Relaxed structures: BiNi

In BiNi, a fraction x of the Bi atoms was replaced by Sb. Every composition used one cell of 12 atoms with 6 of these sites, and the atoms and the lattice relaxed.

BiSbNi2 (P-6m2), relaxed in PBEsol (VASP):
{"group": "P-6m2", "cell": {"a": 3.998, "c": 5.159}, "sites": [["Bi", "1e", "2/3", "1/3", 0], ["Ni", "2g", 0, 0, 0.259], ["Sb", "1d", "1/3", "2/3", 0.5]]}
